Relaxed structures: Ba2Au3Sn4Bi

One point defect at a time was put into Ba2Au3Sn4Bi: Ba vacancy; Ba interstitial. The perfect cell has 30 atoms. Its lattice was held, and the atoms relaxed.

Ba2Au3Sn4Bi (P-4m2), relaxed in r2SCAN:
{"group": "P-4m2", "cell": {"a": 5.004, "c": 11.239}, "sites": [["Au", "1a", 0, 0, 0], ["Au", "2g", 0, 0.5, 0.3842], ["Ba", "2g", 0, 0.5, 0.7435], ["Bi", "1b", 0.5, 0.5, 0], ["Sn", "1c", 0.5, 0.5, 0.5], ["Sn", "1d", 0, 0, 0.5], ["Sn", "2g", 0, 0.5, 0.1428]]}

Ba2Au3Sn4Bi (P-4m2), relaxed in PBEsol:
{"group": "P-4m2", "cell": {"a": 4.94, "c": 11.17}, "sites": [["Au", "1a", 0, 0, 0], ["Au", "2g", 0, 0.5, 0.3835], ["Ba", "2g", 0, 0.5, 0.7431], ["Bi", "1b", 0.5, 0.5, 0], ["Sn", "1c", 0.5, 0.5, 0.5], ["Sn", "1d", 0, 0, 0.5], ["Sn", "2g", 0, 0.5, 0.1437]]}

A neutral Ba vacancy in Ba2Au3Sn4Bi (P-4m2), 30-atom cell, relaxed in r2SCAN (doubtful: a reported test of magnetic order or of stability may not show what is said of it):
29
Lattice="5.0041 5.0041 0 -5.0041 10.0082 0 0 0 11.2389" pbc="T T T"
Bi 2.303 7.479 0.02
Bi 2.381 3.039 0.069
Bi 2.258 10.448 1.158
Sn -2.664 10.134 1.27
Sn 4.114 6.169 2.34
Sn -0.008 4.049 2.516
Ba -0.148 7.693 2.655
Ba -0.137 12.592 2.72
Au 2.244 5.046 4.124
Au -2.567 10.024 4.054
Au 2.421 10.046 4.07
Sn 2.312 2.522 5.415
Sn 4.903 5.105 5.445
Sn 2.364 7.569 5.447
Sn -2.626 7.553 5.508
Sn -0.084 10.102 5.486
Sn -0.194 5.071 5.597
Au -0.166 2.533 6.879
Au -0.105 7.632 6.922
Au -0.18 12.599 6.88
Ba 2.341 5.03 8.224
Ba 2.35 10.01 8.372
Ba -2.645 10.093 8.352
Sn -0.127 2.434 9.628
Sn -0.344 7.529 9.693
Sn -0.027 12.547 9.669
Au -0.374 10.054 10.942
Au -0.076 5.066 10.976
Au -0.029 14.941 11.106

A neutral Ba vacancy in Ba2Au3Sn4Bi (P-4m2), 30-atom cell, relaxed in PBEsol (doubtful: a reported test of magnetic order or of stability may not show what is said of it):
29
Lattice="4.9399 4.9399 0 -4.9399 9.8799 0 0 0 11.1699" pbc="T T T"
Bi 2.171 7.255 0.003
Bi 2.404 3.057 0.076
Bi -2.677 5.411 1.107
Sn -2.629 9.959 1.232
Sn 4.072 6.088 2.318
Sn 0.048 3.99 2.478
Ba -0.136 7.595 2.668
Ba -0.142 12.416 2.706
Au -2.568 9.898 4.002
Au 2.399 9.942 4.003
Au 2.223 4.974 4.082
Sn 2.284 2.489 5.387
Sn 4.823 5.017 5.433
Sn 2.347 7.479 5.397
Sn -0.094 9.972 5.441
Sn -2.6 7.465 5.482
Sn -0.191 5.018 5.578
Au -0.162 2.5 6.865
Au -0.107 7.539 6.892
Au -0.173 12.424 6.871
Ba 2.32 4.977 8.175
Ba 2.291 9.817 8.317
Ba -2.603 10.029 8.303
Sn -0.136 2.448 9.597
Sn -0.542 7.429 9.632
Sn 0.126 12.383 9.63
Au -0.032 5.009 10.941
Au -0.317 9.912 10.886
Au 4.864 4.912 11.018

A neutral Ba interstitial in Ba2Au3Sn4Bi (P-4m2), 30-atom cell, relaxed in r2SCAN (doubtful: a reported test of magnetic order or of stability may not show what is said of it):
31
Lattice="5.0041 5.0041 0 -5.0041 10.0082 0 0 0 11.2389" pbc="T T T"
Au -4.686 9.813 0.088
Au -0.233 10.013 0.083
Bi 2.54 7.411 0.181
Bi 2.545 2.552 0.296
Bi -2.454 7.266 0.299
Ba 0.042 4.906 0.793
Sn -2.458 9.913 1.772
Sn 3.187 5.047 1.866
Sn 1.9 9.775 1.866
Ba 0.044 12.416 3.162
Ba 0.179 2.35 3.327
Ba -0.09 7.464 3.328
Au 2.534 4.939 4.499
Au -2.458 9.912 4.482
Au 2.558 9.879 4.497
Sn 0.044 4.907 5.831
Sn -2.503 7.386 5.809
Sn 2.547 7.409 5.843
Sn -4.913 9.885 5.774
Sn -0.002 9.94 5.773
Sn -2.413 12.437 5.811
Au -0.01 7.46 7.048
Au 0.099 2.356 7.053
Au 0.045 12.414 7.131
Ba 2.996 4.893 8.499
Ba -2.458 9.912 8.51
Ba 2.096 9.924 8.499
Au 0.044 4.905 8.738
Sn 0.13 2.299 9.778
Sn -0.046 7.512 9.771
Sn 0.047 12.415 9.859

A neutral Ba interstitial in Ba2Au3Sn4Bi (P-4m2), 30-atom cell, relaxed in PBEsol (doubtful: a reported test of magnetic order or of stability may not show what is said of it):
31
Lattice="4.9399 4.9399 0 -4.9399 9.8799 0 0 0 11.1699" pbc="T T T"
Au -4.6 9.679 0.063
Au -0.253 9.886 0.06
Bi 2.508 7.319 0.182
Bi -2.444 7.185 0.301
Bi -2.407 12.387 0.301
Ba 0.042 4.844 0.812
Sn 3.184 4.979 1.848
Sn -2.426 9.786 1.797
Sn 1.839 9.657 1.852
Ba 0.042 12.257 3.17
Ba 0.176 2.339 3.304
Ba -0.088 7.35 3.304
Au -2.397 4.811 4.442
Au 2.485 4.877 4.44
Au -2.427 9.785 4.469
Sn -4.87 9.773 5.732
Sn 0.017 9.798 5.73
Sn 0.044 4.844 5.801
Sn -2.46 7.285 5.771
Sn 2.514 7.314 5.802
Sn -2.395 12.284 5.772
Au 0.09 2.334 7.041
Au -0.003 7.355 7.035
Au 0.043 12.255 7.071
Ba 2.951 4.833 8.44
Ba -2.427 9.784 8.423
Ba 2.076 9.796 8.437
Au 0.043 4.841 8.717
Sn 0.133 2.248 9.738
Sn -0.049 7.436 9.73
Sn 0.044 12.253 9.759
